Relaxed structures from a DFT study of interstitial Ni in TiO2 (P42/mnm)

They can include metastable forms and reference structures, such as a clean host or a free molecule. Learned potentials proposed many of the starting structures, and made any amorphous part.

A periodic cell (NiO52Ti26), relaxed in HSE06:
79
Lattice="9.1927 0 -2.9531 0 4.5963 -8.8593 4.5963 9.1927 0" pbc="T T T"
Ti 6.878 6.932 -10.361
O 8.286 10.066 -10.35
O 10.12 12.91 -10.362
O 8.303 5.498 -10.338
O 10.087 8.319 -10.333
Ti 11.459 11.477 -10.339
Ti 4.688 4.597 -8.873
O 6.027 6.011 -8.867
O 1.338 6.066 -8.924
O 3.199 7.789 -8.865
O 7.797 7.794 -8.861
Ti 4.575 9.199 -8.859
O 5.992 10.6 -8.865
O 10.592 10.603 -8.866
O 7.874 12.307 -8.938
O 12.367 12.396 -8.851
Ti 9.136 4.629 -8.833
O 10.575 6.028 -8.826
Ti 9.204 9.172 -8.839
Ni 2.307 4.576 -8.128
O 5.488 3.699 -7.38
O 8.288 5.496 -7.369
Ti 2.295 6.948 -7.366
Ti 6.896 6.924 -7.384
O 5.488 8.299 -7.388
O 10.088 8.31 -7.379
O 3.706 10.09 -7.383
O 8.306 10.072 -7.383
O 12.896 10.094 -7.393
Ti 6.906 11.428 -7.381
Ti 11.543 11.465 -7.387
O 3.773 5.564 -7.322
O 5.418 12.828 -7.32
O 3.217 3.164 -5.868
O 7.793 3.191 -5.913
Ti 4.659 4.567 -5.891
Ti 9.195 4.583 -5.896
O 6.018 5.998 -5.904
O 10.594 5.998 -5.909
O 3.187 7.814 -5.888
O 7.788 7.791 -5.91
Ti 4.591 9.19 -5.902
Ti 9.225 9.201 -5.893
O 6.012 10.57 -5.888
O 10.593 10.606 -5.907
Ti 2.29 2.326 -4.457
Ti 6.905 6.9 -4.451
Ti 11.481 6.922 -4.46
O 12.871 10.072 -4.453
Ti 6.899 2.274 -4.424
O 0.886 3.704 -4.428
O 5.506 3.708 -4.417
O 10.095 3.717 -4.442
O 3.711 5.49 -4.43
O 8.302 5.492 -4.427
Ti 2.31 6.87 -4.43
O 5.488 8.292 -4.433
O 10.091 8.296 -4.444
O 8.307 10.081 -4.425
O 6.014 1.417 -2.96
O 3.192 3.208 -2.969
O 7.804 3.188 -2.96
Ti 4.582 4.612 -2.955
Ti 9.19 4.618 -2.951
O 6.003 5.989 -2.974
O 3.186 7.783 -2.953
O 7.789 7.784 -2.957
O 12.373 7.777 -2.966
Ti 9.143 9.206 -2.952
Ti 13.707 9.178 -2.954
O 1.409 1.4 -2.944
O 10.591 6 -2.949
Ti 4.647 9.182 -2.935
O 3.735 0.918 -1.515
Ti 2.304 2.332 -1.508
O 5.494 3.708 -1.475
O 3.705 5.488 -1.479
Ti 6.887 6.841 -1.507
O 5.465 8.273 -1.516

A periodic cell (NiO52Ti26, charge +3, net moment 1 μB), relaxed in DD-RSH-CAM:
79
Lattice="9.1927 0 -2.9531 0 4.5963 -8.8593 4.5963 9.1927 0" pbc="T T T"
Ti 6.883 6.989 -10.383
O 10.127 12.912 -10.355
O 8.262 5.475 -10.303
O 10.1 8.321 -10.326
O 8.289 10.066 -10.333
Ti 11.505 11.397 -10.275
Ni 2.3 4.597 -8.853
Ti 4.939 4.61 -8.855
Ti 9.312 4.667 -8.873
O 6.038 6.044 -8.852
O 10.612 6.036 -8.864
O 1.344 6.085 -8.854
O 3.2 7.803 -8.852
O 7.808 7.808 -8.854
Ti 4.598 9.193 -8.853
O 5.996 10.584 -8.853
O 7.853 12.301 -8.852
O 12.409 12.348 -8.868
Ti 9.216 9.157 -8.822
O 10.604 10.596 -8.836
O 1.016 3.814 -7.508
O 3.586 5.385 -7.509
O 8.329 5.493 -7.407
Ti 6.957 6.945 -7.37
O 5.509 8.322 -7.372
O 10.101 8.31 -7.363
O 3.704 10.062 -7.368
O 8.297 10.058 -7.366
Ti 11.606 11.476 -7.384
O 5.546 3.732 -7.349
Ti 2.299 7.044 -7.325
O 12.931 10.077 -7.342
Ti 6.917 11.326 -7.348
O 3.189 3.161 -5.912
O 7.799 3.19 -5.902
Ti 4.535 4.554 -5.918
Ti 9.123 4.575 -5.948
O 5.982 6.029 -5.925
O 10.598 6.015 -5.907
O 3.222 7.791 -5.893
O 7.791 7.775 -5.891
Ti 4.631 9.151 -5.894
Ti 9.266 9.216 -5.851
O 5.996 10.599 -5.892
O 10.591 10.6 -5.897
O 5.459 3.713 -4.457
Ti 6.867 6.879 -4.496
O 12.844 10.059 -4.45
Ti 2.3 2.299 -4.423
Ti 6.785 2.314 -4.416
O 0.902 3.716 -4.444
O 10.093 3.733 -4.432
O 3.698 5.482 -4.441
O 8.288 5.48 -4.435
Ti 11.433 6.846 -4.429
Ti 2.33 6.911 -4.35
O 5.498 8.308 -4.404
O 10.061 8.297 -4.392
O 8.295 10.074 -4.401
O 3.201 3.191 -2.954
O 7.786 3.195 -2.963
Ti 4.565 4.639 -2.951
Ti 9.174 4.632 -2.977
O 5.975 5.999 -2.953
O 1.412 1.436 -2.934
O 5.981 1.443 -2.931
O 10.582 5.983 -2.944
O 12.352 7.746 -2.946
O 3.215 7.761 -2.92
O 7.778 7.755 -2.934
Ti 9.077 9.122 -2.926
Ti 4.663 9.235 -2.928
Ti 13.451 9.181 -2.944
Ti 2.28 2.465 -1.498
O 5.493 3.728 -1.478
O 3.688 5.468 -1.474
Ti 6.898 6.746 -1.521
O 3.585 0.784 -1.338
O 5.611 8.406 -1.337

A periodic cell (NiO52Ti26, charge +2, net moment 2 μB), relaxed in DD-RSH-CAM:
79
Lattice="9.1927 0 -2.9531 0 4.5963 -8.8593 4.5963 9.1927 0" pbc="T T T"
Ti 6.89 6.988 -10.38
O 10.132 12.904 -10.357
O 8.257 5.483 -10.302
O 10.105 8.345 -10.313
O 8.284 10.042 -10.345
Ti 11.498 11.399 -10.279
Ni 2.3 4.597 -8.853
Ti 9.326 4.634 -8.908
O 10.617 6.026 -8.876
O 1.313 6.206 -8.856
O 3.212 7.807 -8.856
O 7.809 7.81 -8.851
Ti 4.598 9.193 -8.853
O 12.397 12.351 -8.868
Ti 4.948 4.611 -8.849
O 6.045 6.036 -8.848
Ti 9.226 9.152 -8.811
O 5.985 10.579 -8.849
O 10.598 10.597 -8.836
O 7.884 12.181 -8.849
O 0.953 3.805 -7.472
O 3.65 5.394 -7.472
O 8.318 5.505 -7.398
Ti 6.966 6.948 -7.351
Ti 2.263 7.045 -7.362
O 5.506 8.322 -7.37
O 10.103 8.302 -7.367
O 3.702 10.069 -7.371
O 12.925 10.082 -7.354
Ti 6.966 11.322 -7.367
Ti 11.621 11.463 -7.379
O 5.55 3.728 -7.343
O 8.297 10.028 -7.346
Ti 9.113 4.598 -5.97
O 3.188 3.167 -5.916
O 7.798 3.195 -5.901
Ti 4.526 4.582 -5.948
O 5.989 6.031 -5.915
O 10.599 6.015 -5.92
O 3.216 7.799 -5.895
O 7.79 7.775 -5.878
Ti 4.632 9.164 -5.892
O 6.003 10.59 -5.882
O 10.591 10.595 -5.898
Ti 9.276 9.193 -5.829
O 10.093 3.762 -4.452
Ti 6.848 6.876 -4.461
O 12.839 10.062 -4.456
Ti 2.3 2.299 -4.423
Ti 6.769 2.327 -4.421
O 0.891 3.715 -4.446
O 5.465 3.708 -4.445
O 3.706 5.486 -4.444
O 8.286 5.488 -4.431
Ti 11.424 6.843 -4.448
Ti 2.349 6.914 -4.385
O 5.492 8.304 -4.402
O 10.071 8.286 -4.401
O 8.306 10.075 -4.4
O 3.193 3.2 -2.964
O 7.792 3.194 -2.963
Ti 4.565 4.626 -2.954
Ti 9.164 4.638 -2.988
O 5.981 5.991 -2.951
O 12.345 7.754 -2.95
Ti 13.442 9.179 -2.95
O 1.413 1.43 -2.93
O 5.993 1.44 -2.931
O 10.581 5.981 -2.947
O 3.208 7.76 -2.93
O 7.773 7.764 -2.923
Ti 4.671 9.207 -2.898
Ti 9.062 9.155 -2.891
Ti 2.231 2.468 -1.479
O 5.495 3.722 -1.475
O 3.69 5.469 -1.476
Ti 6.934 6.745 -1.484
O 3.647 0.793 -1.374
O 5.547 8.397 -1.374

A periodic cell (NiO52Ti26), relaxed in DD-RSH-CAM:
79
Lattice="9.1927 0 -2.9531 0 4.5963 -8.8593 4.5963 9.1927 0" pbc="T T T"
Ti 6.876 6.935 -10.356
O 10.122 12.91 -10.364
O 8.304 5.498 -10.334
O 10.082 8.323 -10.334
O 8.29 10.067 -10.348
Ti 11.46 11.475 -10.343
Ti 4.696 4.593 -8.876
O 6.032 6.016 -8.868
O 1.344 6.066 -8.906
O 3.197 7.79 -8.868
O 7.792 7.795 -8.86
Ti 4.576 9.201 -8.859
O 5.998 10.598 -8.869
O 10.599 10.604 -8.866
O 7.872 12.306 -8.921
O 12.365 12.389 -8.853
Ti 9.141 4.622 -8.836
O 10.587 6.026 -8.838
Ti 9.206 9.173 -8.839
Ni 2.302 4.576 -8.118
O 5.487 3.701 -7.379
O 8.293 5.492 -7.374
Ti 6.897 6.926 -7.388
Ti 2.303 6.958 -7.365
O 5.485 8.302 -7.387
O 10.087 8.309 -7.38
O 3.713 10.088 -7.383
O 8.313 10.066 -7.38
O 12.901 10.088 -7.39
Ti 6.902 11.422 -7.38
Ti 11.543 11.462 -7.385
O 3.78 5.564 -7.339
O 5.408 12.827 -7.34
O 3.207 3.167 -5.878
O 7.789 3.19 -5.912
Ti 4.656 4.572 -5.895
Ti 9.192 4.585 -5.899
O 6.022 6.002 -5.905
O 10.597 6.003 -5.911
O 3.187 7.813 -5.887
O 7.785 7.786 -5.91
Ti 4.595 9.19 -5.902
Ti 9.224 9.202 -5.896
O 6.014 10.571 -5.885
O 10.598 10.605 -5.908
Ti 2.293 2.328 -4.46
Ti 11.476 6.919 -4.455
O 12.871 10.071 -4.454
Ti 6.895 2.28 -4.428
O 0.882 3.708 -4.43
O 5.5 3.713 -4.42
O 10.09 3.718 -4.44
O 3.717 5.488 -4.431
O 8.306 5.487 -4.429
Ti 2.31 6.867 -4.435
Ti 6.907 6.9 -4.45
O 5.486 8.296 -4.431
O 10.084 8.298 -4.44
O 8.31 10.078 -4.426
O 6.016 1.421 -2.958
O 3.188 3.201 -2.964
O 7.797 3.184 -2.962
Ti 4.581 4.614 -2.955
O 6.007 5.995 -2.969
O 3.181 7.776 -2.952
O 7.788 7.779 -2.959
O 12.364 7.775 -2.967
Ti 13.69 9.184 -2.957
O 1.411 1.409 -2.949
Ti 9.19 4.614 -2.949
O 10.594 5.997 -2.949
Ti 4.649 9.181 -2.936
Ti 9.143 9.205 -2.949
O 3.734 0.906 -1.503
Ti 2.3 2.329 -1.504
O 5.491 3.712 -1.478
O 3.706 5.483 -1.48
Ti 6.892 6.844 -1.503
O 5.465 8.289 -1.501

A periodic cell (NiO52Ti26, charge +4), relaxed in HSE06:
79
Lattice="9.1927 0 -2.9531 0 4.5963 -8.8593 4.5963 9.1927 0" pbc="T T T"
Ti 6.881 6.995 -10.394
O 10.127 12.93 -10.382
O 8.257 5.47 -10.293
O 10.1 8.328 -10.34
O 8.284 10.072 -10.335
Ti 11.503 11.402 -10.283
Ni 2.297 4.603 -8.861
Ti 4.933 4.603 -8.874
O 1.308 6.102 -8.86
O 6.003 6.056 -8.861
O 10.602 6.053 -8.86
O 3.205 7.802 -8.86
O 7.814 7.809 -8.865
Ti 4.597 9.199 -8.86
O 5.986 10.597 -8.861
O 7.883 12.298 -8.862
O 12.418 12.356 -8.879
Ti 9.294 4.742 -8.816
Ti 9.228 9.133 -8.83
O 10.598 10.613 -8.843
O 1.112 3.86 -7.59
O 3.486 5.352 -7.594
O 8.325 5.503 -7.413
Ti 6.939 6.972 -7.372
O 5.519 8.335 -7.387
O 10.114 8.319 -7.374
O 3.693 10.064 -7.378
O 8.293 10.059 -7.379
O 12.92 10.084 -7.353
Ti 6.918 11.33 -7.362
Ti 11.576 11.537 -7.414
O 5.547 3.741 -7.349
Ti 2.284 7.057 -7.338
O 3.202 3.16 -5.915
O 7.803 3.195 -5.908
Ti 4.549 4.504 -5.863
Ti 9.124 4.547 -5.932
O 5.953 6.037 -5.948
O 10.603 6.027 -5.915
O 3.243 7.781 -5.911
O 7.782 7.776 -5.901
Ti 4.625 9.157 -5.919
Ti 9.263 9.253 -5.885
O 5.973 10.627 -5.911
O 10.58 10.608 -5.907
O 5.463 3.719 -4.462
Ti 6.838 6.873 -4.523
O 12.837 10.062 -4.466
Ti 2.299 2.299 -4.43
Ti 6.809 2.266 -4.403
O 0.91 3.73 -4.443
O 10.091 3.744 -4.437
O 3.689 5.479 -4.447
O 8.27 5.485 -4.441
Ti 11.448 6.831 -4.445
O 5.502 8.324 -4.416
O 10.059 8.3 -4.403
O 8.28 10.073 -4.419
Ti 2.352 6.925 -4.343
O 3.218 3.176 -2.952
O 7.786 3.191 -2.972
Ti 9.154 4.671 -2.987
O 5.948 6.021 -2.951
O 10.57 5.995 -2.951
O 12.38 7.748 -2.955
O 7.783 7.75 -2.954
Ti 9.09 9.057 -2.998
Ti 4.639 9.294 -2.999
O 1.392 1.45 -2.948
O 5.966 1.448 -2.937
Ti 4.566 4.645 -2.942
O 3.239 7.767 -2.914
Ti 13.451 9.201 -2.941
Ti 2.274 2.474 -1.5
O 5.497 3.739 -1.485
O 3.672 5.468 -1.476
Ti 6.906 6.747 -1.525
O 3.483 0.751 -1.273
O 5.705 8.451 -1.269

A periodic cell (NiO52Ti26, charge +1, net moment 3 μB), relaxed in HSE06:
79
Lattice="9.1927 0 -2.9531 0 4.5963 -8.8593 4.5963 9.1927 0" pbc="T T T"
Ti 6.874 6.97 -10.353
O 10.171 12.857 -10.435
O 8.236 5.468 -10.295
O 10.11 8.351 -10.312
O 8.279 10.052 -10.344
Ti 11.454 11.446 -10.275
Ni 2.267 4.604 -8.856
Ti 9.35 4.639 -8.907
O 10.589 6.03 -8.874
O 1.264 6.198 -8.855
O 3.216 7.786 -8.856
O 7.821 7.804 -8.856
Ti 4.582 9.205 -8.859
O 5.988 10.596 -8.853
O 12.415 12.339 -8.868
Ti 4.854 4.593 -8.837
O 6.036 6.051 -8.843
Ti 9.248 9.133 -8.791
O 10.594 10.602 -8.829
O 7.923 12.225 -8.847
O 0.965 3.8 -7.472
O 3.587 5.414 -7.427
O 8.302 5.496 -7.393
Ti 6.934 6.944 -7.373
Ti 2.268 7.034 -7.353
O 5.519 8.319 -7.371
O 10.111 8.305 -7.367
O 8.291 10.036 -7.351
O 3.704 10.058 -7.377
O 12.921 10.069 -7.357
Ti 6.965 11.323 -7.373
Ti 11.603 11.5 -7.384
O 5.59 3.659 -7.26
Ti 4.566 4.594 -6.009
Ti 9.121 4.602 -5.983
O 3.194 3.167 -5.913
O 7.825 3.181 -5.878
O 5.983 6.032 -5.918
O 10.594 6.012 -5.919
O 3.22 7.795 -5.895
O 7.799 7.773 -5.882
Ti 4.615 9.197 -5.905
O 5.994 10.602 -5.893
O 10.598 10.576 -5.88
Ti 9.286 9.191 -5.802
Ti 6.869 6.92 -4.474
O 12.835 10.055 -4.464
Ti 2.345 2.299 -4.436
Ti 6.77 2.332 -4.427
O 0.901 3.721 -4.441
O 5.487 3.703 -4.42
O 10.101 3.764 -4.446
O 3.698 5.491 -4.427
O 8.275 5.485 -4.428
Ti 11.4 6.822 -4.418
Ti 2.401 6.909 -4.356
O 5.508 8.304 -4.412
O 10.088 8.27 -4.411
O 8.295 10.081 -4.418
O 3.199 3.197 -2.962
O 7.806 3.177 -2.954
Ti 4.578 4.631 -2.976
Ti 9.123 4.625 -2.986
O 10.582 5.963 -2.956
O 12.376 7.737 -2.965
Ti 13.452 9.196 -2.954
O 1.391 1.437 -2.942
O 5.98 1.43 -2.924
O 5.976 6 -2.945
O 3.226 7.757 -2.935
O 7.783 7.765 -2.931
Ti 4.676 9.223 -2.916
Ti 9.101 9.182 -2.837
Ti 2.222 2.46 -1.488
O 5.504 3.719 -1.477
O 3.689 5.461 -1.471
Ti 6.925 6.766 -1.508
O 3.587 0.814 -1.416
O 5.565 8.391 -1.383

A periodic cell (NiO52Ti26, net moment 4 μB), relaxed in HSE06:
79
Lattice="9.1927 0 -2.9531 0 4.5963 -8.8593 4.5963 9.1927 0" pbc="T T T"
O 8.305 5.505 -10.351
Ti 6.857 6.976 -10.376
O 10.057 8.341 -10.353
Ti 11.431 11.431 -10.37
O 10.085 12.884 -10.358
O 8.307 10.137 -10.329
O 3.21 7.869 -9.011
O 5.963 10.523 -8.998
Ti 4.785 4.633 -8.892
Ti 9.042 4.601 -8.851
O 6.061 5.991 -8.885
O 7.791 7.811 -8.875
Ti 4.567 9.192 -8.866
Ti 9.199 9.181 -8.859
O 10.604 10.578 -8.869
O 12.332 12.396 -8.861
O 1.49 5.876 -8.838
O 7.715 12.509 -8.823
O 5.49 3.691 -7.393
Ni 2.301 4.596 -7.403
O 8.304 5.504 -7.391
O 3.875 5.638 -7.396
Ti 2.318 7.137 -7.404
O 5.496 8.297 -7.397
O 10.081 8.252 -7.416
O 8.333 10.047 -7.389
O 3.701 10.091 -7.391
O 12.904 10.106 -7.372
Ti 6.873 11.245 -7.394
Ti 11.561 11.43 -7.383
O 5.322 12.747 -7.397
Ti 6.958 6.966 -7.347
O 3.117 3.318 -5.956
O 1.473 5.872 -5.969
O 7.778 3.197 -5.92
Ti 9.238 4.539 -5.892
Ti 4.752 4.618 -5.91
O 6.055 6 -5.908
O 10.594 5.966 -5.914
O 7.799 7.808 -5.923
Ti 9.262 9.147 -5.897
Ti 4.635 9.201 -5.912
O 10.611 10.577 -5.916
O 3.227 7.865 -5.795
O 5.994 10.514 -5.78
Ti 2.316 2.388 -4.477
O 5.502 3.689 -4.454
O 3.736 5.496 -4.452
Ti 2.328 6.845 -4.523
Ti 11.487 6.899 -4.543
O 8.339 10.115 -4.461
Ti 6.881 2.287 -4.434
O 0.861 3.688 -4.438
O 10.051 3.672 -4.424
O 8.308 5.501 -4.442
O 5.488 8.278 -4.41
O 10.081 8.283 -4.445
O 12.89 10.094 -4.44
Ti 6.868 6.876 -4.35
O 1.412 1.393 -2.963
O 6.021 1.405 -2.968
O 3.19 3.2 -2.976
O 7.778 3.213 -2.968
Ti 4.532 4.599 -2.956
Ti 9.138 4.671 -2.971
O 6.015 5.998 -2.976
O 10.588 5.98 -2.96
O 3.172 7.779 -2.965
O 7.79 7.822 -2.972
O 12.332 7.787 -2.978
Ti 13.617 9.141 -2.977
Ti 4.676 9.205 -2.956
Ti 9.119 9.23 -2.981
O 3.742 0.908 -1.495
O 5.487 3.687 -1.514
O 3.706 5.506 -1.521
O 5.456 8.29 -1.484
Ti 2.274 2.228 -1.436
Ti 6.902 6.946 -1.39

A periodic cell (NiO52Ti26, charge +4), relaxed in DD-RSH-CAM:
79
Lattice="9.1927 0 -2.9531 0 4.5963 -8.8593 4.5963 9.1927 0" pbc="T T T"
Ti 6.879 6.995 -10.393
O 10.118 12.931 -10.376
O 8.265 5.47 -10.299
O 10.094 8.329 -10.34
O 8.29 10.071 -10.334
Ti 11.505 11.401 -10.286
Ni 2.297 4.604 -8.861
Ti 4.932 4.61 -8.872
O 1.325 6.095 -8.861
O 6.012 6.057 -8.862
O 10.604 6.058 -8.861
O 3.195 7.809 -8.862
O 7.81 7.808 -8.863
Ti 4.599 9.199 -8.859
O 5.995 10.591 -8.86
O 7.864 12.305 -8.861
O 12.408 12.354 -8.878
Ti 9.29 4.74 -8.817
Ti 9.228 9.14 -8.831
O 10.603 10.61 -8.844
O 1.121 3.871 -7.602
O 3.475 5.343 -7.608
O 5.538 3.744 -7.354
O 8.329 5.502 -7.414
Ti 6.938 6.972 -7.376
O 5.509 8.333 -7.386
O 10.108 8.322 -7.37
O 3.701 10.066 -7.376
O 8.3 10.061 -7.379
O 12.924 10.083 -7.354
Ti 6.921 11.328 -7.361
Ti 11.574 11.53 -7.408
Ti 2.283 7.059 -7.337
O 3.201 3.157 -5.913
O 7.8 3.194 -5.911
Ti 4.553 4.501 -5.862
Ti 9.128 4.553 -5.932
O 5.962 6.037 -5.946
O 10.607 6.027 -5.915
O 3.237 7.782 -5.912
O 7.777 7.776 -5.901
Ti 4.626 9.156 -5.918
Ti 9.26 9.246 -5.886
O 5.98 10.625 -5.911
O 10.584 10.61 -5.905
O 5.46 3.719 -4.462
Ti 6.842 6.874 -4.519
O 12.846 10.06 -4.462
Ti 2.299 2.296 -4.429
Ti 6.811 2.273 -4.411
O 0.905 3.734 -4.449
O 10.084 3.743 -4.437
O 3.695 5.477 -4.449
O 8.276 5.482 -4.445
Ti 11.451 6.832 -4.442
O 5.496 8.326 -4.413
O 10.055 8.302 -4.402
O 8.285 10.07 -4.413
Ti 2.347 6.921 -4.348
O 3.21 3.177 -2.951
O 7.781 3.195 -2.972
Ti 9.154 4.664 -2.986
O 5.954 6.021 -2.95
O 10.574 5.996 -2.952
O 7.781 7.746 -2.952
O 12.372 7.747 -2.954
Ti 9.093 9.057 -2.997
Ti 4.635 9.294 -2.999
O 1.394 1.453 -2.95
O 5.978 1.45 -2.937
Ti 4.563 4.647 -2.942
O 3.231 7.767 -2.916
Ti 13.451 9.196 -2.942
Ti 2.272 2.477 -1.5
O 5.49 3.738 -1.486
O 3.681 5.471 -1.477
Ti 6.908 6.745 -1.527
O 3.473 0.741 -1.261
O 5.714 8.461 -1.256

A periodic cell (NiO52Ti26, charge +1, net moment 3 μB), relaxed in DD-RSH-CAM:
79
Lattice="9.1927 0 -2.9531 0 4.5963 -8.8593 4.5963 9.1927 0" pbc="T T T"
O 10.154 12.883 -10.479
O 8.29 10.044 -10.357
O 8.26 5.475 -10.308
Ti 6.859 6.962 -10.327
O 10.114 8.349 -10.31
Ti 11.474 11.423 -10.297
Ni 2.311 4.591 -8.853
Ti 9.307 4.628 -8.898
O 10.599 6.033 -8.865
O 1.306 6.188 -8.854
O 3.217 7.792 -8.854
O 7.825 7.828 -8.853
O 5.978 10.584 -8.853
O 7.894 12.17 -8.851
O 12.371 12.372 -8.864
Ti 4.904 4.483 -8.846
O 6.094 6.076 -8.847
Ti 4.59 9.202 -8.849
Ti 9.223 9.156 -8.82
O 10.577 10.636 -8.835
O 0.97 3.801 -7.467
O 3.614 5.409 -7.417
O 8.319 5.498 -7.393
Ti 6.935 6.918 -7.397
Ti 2.289 7.018 -7.351
O 5.499 8.328 -7.367
O 10.111 8.318 -7.375
O 3.699 10.071 -7.367
O 12.92 10.082 -7.354
Ti 6.953 11.327 -7.37
Ti 11.591 11.479 -7.355
O 8.297 10.038 -7.348
O 5.573 3.709 -7.215
Ti 9.13 4.594 -5.955
O 3.179 3.164 -5.911
O 7.82 3.187 -5.888
Ti 4.543 4.602 -5.948
O 5.986 6.045 -5.912
O 10.593 6.019 -5.918
O 3.212 7.795 -5.892
O 7.805 7.779 -5.876
Ti 4.624 9.177 -5.896
O 5.992 10.595 -5.89
O 10.601 10.593 -5.886
Ti 9.257 9.187 -5.838
O 0.892 3.716 -4.451
O 10.104 3.754 -4.454
Ti 6.884 6.9 -4.483
O 12.843 10.06 -4.454
Ti 2.313 2.299 -4.433
Ti 6.777 2.342 -4.405
O 5.469 3.711 -4.42
O 3.693 5.495 -4.419
O 8.289 5.481 -4.433
Ti 2.346 6.912 -4.372
Ti 11.414 6.851 -4.435
O 5.496 8.311 -4.405
O 10.076 8.285 -4.416
O 8.296 10.083 -4.423
O 3.192 3.196 -2.962
O 7.807 3.188 -2.965
Ti 4.569 4.637 -2.951
Ti 9.159 4.588 -2.986
O 5.98 5.996 -2.953
O 10.593 5.974 -2.955
O 12.368 7.746 -2.962
Ti 13.464 9.194 -2.958
O 1.399 1.434 -2.939
O 5.981 1.453 -2.929
O 3.211 7.766 -2.93
O 7.771 7.762 -2.932
Ti 4.659 9.209 -2.917
Ti 9.087 9.178 -2.889
Ti 2.26 2.436 -1.488
O 5.492 3.727 -1.474
O 3.69 5.471 -1.471
Ti 6.929 6.744 -1.51
O 3.611 0.807 -1.421
O 5.564 8.396 -1.38

A periodic cell (NiO52Ti26, net moment 4 μB), relaxed in DD-RSH-CAM:
79
Lattice="9.1927 0 -2.9531 0 4.5963 -8.8593 4.5963 9.1927 0" pbc="T T T"
O 8.3 5.502 -10.351
Ti 6.859 6.972 -10.38
O 10.046 8.348 -10.355
Ti 11.439 11.431 -10.37
O 10.094 12.888 -10.356
O 8.305 10.131 -10.33
O 3.221 7.866 -9.021
O 5.964 10.528 -9.005
Ti 4.783 4.635 -8.898
O 1.486 5.886 -8.854
O 6.06 6.001 -8.888
O 7.786 7.808 -8.875
Ti 4.567 9.196 -8.875
Ti 9.201 9.179 -8.856
O 10.609 10.581 -8.869
O 12.337 12.389 -8.859
Ti 9.045 4.602 -8.845
O 7.713 12.498 -8.843
O 5.493 3.695 -7.395
Ni 2.301 4.594 -7.397
O 8.298 5.501 -7.389
O 3.885 5.617 -7.403
Ti 6.948 6.968 -7.356
Ti 2.312 7.139 -7.407
O 5.494 8.307 -7.397
O 10.082 8.256 -7.417
O 8.343 10.033 -7.386
O 3.704 10.084 -7.396
O 12.902 10.101 -7.366
Ti 6.882 11.236 -7.384
Ti 11.556 11.43 -7.384
O 5.312 12.77 -7.395
O 1.469 5.883 -5.952
O 7.776 3.191 -5.919
O 3.116 3.312 -5.943
Ti 4.756 4.617 -5.909
Ti 9.229 4.551 -5.895
O 6.053 6.009 -5.907
O 10.598 5.969 -5.912
O 7.794 7.802 -5.924
Ti 4.627 9.197 -5.903
Ti 9.262 9.151 -5.898
O 10.613 10.579 -5.916
O 3.23 7.857 -5.783
O 5.982 10.517 -5.77
Ti 2.301 2.384 -4.471
O 5.505 3.695 -4.455
O 3.745 5.497 -4.451
Ti 2.337 6.844 -4.51
Ti 11.483 6.898 -4.531
O 8.343 10.101 -4.459
Ti 6.885 2.29 -4.437
O 0.852 3.689 -4.432
O 10.049 3.681 -4.426
O 8.309 5.501 -4.44
Ti 6.879 6.884 -4.363
O 5.486 8.285 -4.405
O 10.08 8.281 -4.445
O 12.886 10.089 -4.439
O 1.415 1.398 -2.959
O 6.023 1.41 -2.97
O 3.185 3.199 -2.979
O 7.776 3.209 -2.97
Ti 4.546 4.601 -2.959
Ti 9.139 4.667 -2.967
O 6.018 6.004 -2.979
O 10.588 5.985 -2.958
O 3.168 7.773 -2.963
O 7.787 7.816 -2.968
O 12.333 7.781 -2.979
Ti 13.621 9.143 -2.977
Ti 4.671 9.203 -2.954
Ti 9.123 9.223 -2.978
O 3.752 0.906 -1.497
O 5.488 3.691 -1.519
O 3.707 5.501 -1.527
O 5.447 8.291 -1.486
Ti 2.283 2.238 -1.443
Ti 6.891 6.942 -1.4
